Relaxed structures: SrPdSn3

In SrPdSn3, a fraction x of the Pd atoms was replaced by Pt. Every composition used one cell of 10 atoms with 2 of these sites, and the atoms and the lattice relaxed.

SrPdSn3 (Fmm2), relaxed in r2SCAN (our DFT code):
{"group": "Fmm2", "cell": {"a": 6.821, "b": 6.837, "c": 11.294}, "sites": [["Pd", "4a", 0, 0, 0.3575], ["Sn", "4a", 0, 0, 0.589], ["Sn", "8b", 0.25, 0.25, 0.2542], ["Sr", "4a", 0, 0, 0.0041]]}

SrPdSn3 (Fmm2), relaxed in PBEsol (our DFT code):
{"group": "Fmm2", "cell": {"a": 6.771, "b": 6.79, "c": 11.187}, "sites": [["Pd", "4a", 0, 0, 0.3572], ["Sn", "4a", 0, 0, 0.5885], ["Sn", "8b", 0.25, 0.25, 0.2543], ["Sr", "4a", 0, 0, 0.0047]]}

SrPdSn3 (Fmm2), relaxed in rMS-RPBEl (VASP):
{"group": "Fmm2", "cell": {"a": 6.841, "b": 6.852, "c": 11.298}, "sites": [["Pd", "4a", 0, 0, 0.3574], ["Sn", "4a", 0, 0, 0.5891], ["Sn", "8b", 0.25, 0.25, 0.2546], ["Sr", "4a", 0, 0, 0.0034]]}

SrPdSn3 (Fmm2), relaxed in HISS (our DFT code):
{"group": "Fmm2", "cell": {"a": 6.723, "b": 6.739, "c": 11.485}, "sites": [["Pd", "4a", 0, 0, 0.3618], ["Sn", "4a", 0, 0, 0.5902], ["Sn", "8b", 0.25, 0.25, 0.2533], ["Sr", "4a", 0, 0, 0.0006]]}

SrPdSn3 (Fmm2), relaxed in HSE06 (our DFT code):
{"group": "Fmm2", "cell": {"a": 6.755, "b": 6.772, "c": 11.471}, "sites": [["Pd", "4a", 0, 0, 0.3606], ["Sn", "4a", 0, 0, 0.5891], ["Sn", "8b", 0.25, 0.25, 0.2536], ["Sr", "4a", 0, 0, 0.002]]}

SrPdSn3 (Fmm2), relaxed in optB88-vdW (CP2K):
{"group": "Fmm2", "cell": {"a": 6.975, "b": 6.988, "c": 11.45}, "sites": [["Pd", "4a", 0, 0, 0.3573], ["Sn", "4a", 0, 0, 0.5885], ["Sn", "8b", 0.25, 0.25, 0.2546], ["Sr", "4a", 0, 0, 0.004]]}

Sr2PdPtSn6 (Amm2), relaxed in PBEsol (our DFT code):
{"group": "Amm2", "cell": {"a": 6.82, "b": 6.792, "c": 11.115}, "sites": [["Pd", "2b", 0.5, 0, 0.8563], ["Pt", "2a", 0, 0, 0.3561], ["Sn", "2a", 0, 0, 0.5889], ["Sn", "2b", 0.5, 0, 0.0887], ["Sn", "8f", 0.2506, 0.2499, 0.7543], ["Sr", "2a", 0, 0, 0.0062], ["Sr", "2b", 0.5, 0, 0.5046]]}

Sr2PdPtSn6 (Amm2), relaxed in rMS-RPBEl (VASP):
{"group": "Amm2", "cell": {"a": 6.878, "b": 6.852, "c": 11.218}, "sites": [["Pd", "2b", 0.5, 0, 0.8566], ["Pt", "2a", 0, 0, 0.3562], ["Sn", "2a", 0, 0, 0.5888], ["Sn", "2b", 0.5, 0, 0.0894], ["Sn", "8f", 0.2504, 0.2497, 0.2547], ["Sr", "2a", 0, 0, 0.0047], ["Sr", "2b", 0.5, 0, 0.5034]]}

Sr2PdPtSn6 (Amm2), relaxed in HISS (our DFT code):
{"group": "Amm2", "cell": {"a": 6.805, "b": 6.771, "c": 11.251}, "sites": [["Pd", "2b", 0.5, 0, 0.8577], ["Pt", "2a", 0, 0, 0.3575], ["Sn", "2a", 0, 0, 0.5887], ["Sn", "2b", 0.5, 0, 0.0896], ["Sn", "8f", 0.2499, 0.2498, 0.2539], ["Sr", "2a", 0, 0, 0.0053], ["Sr", "2b", 0.5, 0, 0.5037]]}

Sr2PdPtSn6 (Amm2), relaxed in HSE06 (our DFT code):
{"group": "Amm2", "cell": {"a": 6.837, "b": 6.804, "c": 11.26}, "sites": [["Pd", "2b", 0.5, 0, 0.8573], ["Pt", "2a", 0, 0, 0.357], ["Sn", "2a", 0, 0, 0.5884], ["Sn", "2b", 0.5, 0, 0.0891], ["Sn", "8f", 0.2501, 0.2499, 0.2542], ["Sr", "2a", 0, 0, 0.0055], ["Sr", "2b", 0.5, 0, 0.5039]]}

Sr2PdPtSn6 (Amm2), relaxed in optB88-vdW (CP2K):
{"group": "Amm2", "cell": {"a": 7.006, "b": 6.99, "c": 11.366}, "sites": [["Pd", "2b", 0.5, 0, 0.8567], ["Pt", "2a", 0, 0, 0.3557], ["Sn", "2a", 0, 0, 0.5878], ["Sn", "2b", 0.5, 0, 0.089], ["Sn", "8f", 0.2499, 0.2496, 0.2547], ["Sr", "2a", 0, 0, 0.0057], ["Sr", "2b", 0.5, 0, 0.5044]]}

SrPtSn3 (Fmm2), relaxed in HISS (our DFT code):
{"group": "Fmm2", "cell": {"a": 6.793, "b": 6.842, "c": 11.111}, "sites": [["Pt", "4a", 0, 0, 0.3557], ["Sn", "4a", 0, 0, 0.5892], ["Sn", "8b", 0.25, 0.25, 0.254], ["Sr", "4a", 0, 0, 0.0061]]}

SrPtSn3 (Fmm2), relaxed in optB88-vdW (CP2K):
{"group": "Fmm2", "cell": {"a": 6.988, "b": 7.01, "c": 11.321}, "sites": [["Pt", "4a", 0, 0, 0.3558], ["Sn", "4a", 0, 0, 0.5884], ["Sn", "8b", 0.25, 0.25, 0.2546], ["Sr", "4a", 0, 0, 0.0056]]}
